Relaxed structures: FeNi3B2

Biaxial strain was applied to FeNi3B2 in the (100) plane. Positive strain is tensile. Indices refer to the conventional cell of the ordered crystal (Fmm2). On the tetragonal axes of the simpler crystal in which Fe and Ni aren't told apart, (100) is of the type {001}. The atoms and the rest of the lattice relaxed, so that the only stress is the imposed one.

FeNi3B2 (Fmm2), -0.75% biaxial strain in the (100) plane, spin-polarized, relaxed in PBE (VASP):
{"group": "Fmm2", "cell": {"a": 4.254, "b": 7.072, "c": 7.017}, "sites": [["B", "8b", 0.25, 0.25, 0.2489], ["Fe", "4a", 0, 0, 0.6686], ["Ni", "4a", 0, 0, 0.3338], ["Ni", "8c", 0, 0.1686, 0.9999]]}

FeNi3B2 (Fmm2), +0.75% biaxial strain in the (100) plane, spin-polarized, relaxed in PBE (VASP):
{"group": "Fmm2", "cell": {"a": 4.193, "b": 7.179, "c": 7.123}, "sites": [["B", "8b", 0.25, 0.25, 0.251], ["Fe", "4a", 0, 0, 0.3328], ["Ni", "4a", 0, 0, 0.6651], ["Ni", "8c", 0, 0.1673, 0]]}

FeNi3B2 (Fmm2), +1.5% biaxial strain in the (100) plane, spin-polarized, relaxed in PBE (VASP):
{"group": "Fmm2", "cell": {"a": 4.163, "b": 7.232, "c": 7.176}, "sites": [["B", "8b", 0.25, 0.25, 0.2509], ["Fe", "4a", 0, 0, 0.3336], ["Ni", "4a", 0, 0, 0.6646], ["Ni", "8c", 0, 0.1667, 0]]}

FeNi3B2 (Fmm2), +1.5% biaxial strain in the (100) plane, other dimensions held, spin-polarized, relaxed in PBE (VASP):
{"group": "Fmm2", "cell": {"a": 4.224, "b": 7.232, "c": 7.176}, "sites": [["B", "8b", 0.25, 0.25, 0.2509], ["Fe", "4a", 0, 0, 0.3326], ["Ni", "4a", 0, 0, 0.6656], ["Ni", "8c", 0, 0.1678, 0]]}
